Relaxed structures: Mg2SSe

In Mg2SSe, one Se atom in 9 was replaced by P or Sb. All runs used one cell of 36 atoms, in which the atoms and the lattice relaxed.

P substituting for Se in Mg2SSe (P3m1), 1 in 9, spin-polarized, relaxed in PBE (VASP):
{"group": "R3m", "cell": {"a": 12.389, "c": 20.19}, "sites": [["Mg", "3a", 0, 0, 0.2183], ["Mg", "3a", 0, 0, 0.5503], ["Mg", "3a", 0, 0, 0.8855], ["Mg", "9b", 0.2163, 0.1081, 0.0608], ["Mg", "9b", 0.2218, 0.1109, 0.7254], ["Mg", "9b", 0.222, 0.444, 0.0594], ["Mg", "18c", 0.0012, 0.334, 0.551], ["P", "3a", 0, 0, 0.0102], ["S", "9b", 0.222, 0.4439, 0.1817], ["S", "9b", 0.222, 0.444, 0.5137], ["S", "9b", 0.2222, 0.4443, 0.8495], ["Se", "3a", 0, 0, 0.3475], ["Se", "3a", 0, 0, 0.6791], ["Se", "18c", 0.002, 0.3349, 0.6802]]}

Sb substituting for Se in Mg2SSe (P3m1), 1 in 9, spin-polarized, relaxed in PBE (VASP):
{"group": "R3m", "cell": {"a": 12.456, "c": 20.339}, "sites": [["Mg", "3a", 0, 0, 0.2177], ["Mg", "3a", 0, 0, 0.5507], ["Mg", "3a", 0, 0, 0.8725], ["Mg", "9b", 0.2169, 0.4338, 0.7326], ["Mg", "9b", 0.2213, 0.4426, 0.3898], ["Mg", "9b", 0.2219, 0.111, 0.3931], ["Mg", "18c", 0.0026, 0.3335, 0.5519], ["S", "9b", 0.2203, 0.4405, 0.5106], ["S", "9b", 0.2208, 0.4415, 0.8529], ["S", "9b", 0.2221, 0.4442, 0.1819], ["Sb", "3a", 0, 0, 0.0078], ["Se", "3a", 0, 0, 0.3473], ["Se", "3a", 0, 0, 0.6798], ["Se", "18c", 0.0004, 0.3342, 0.6801]]}
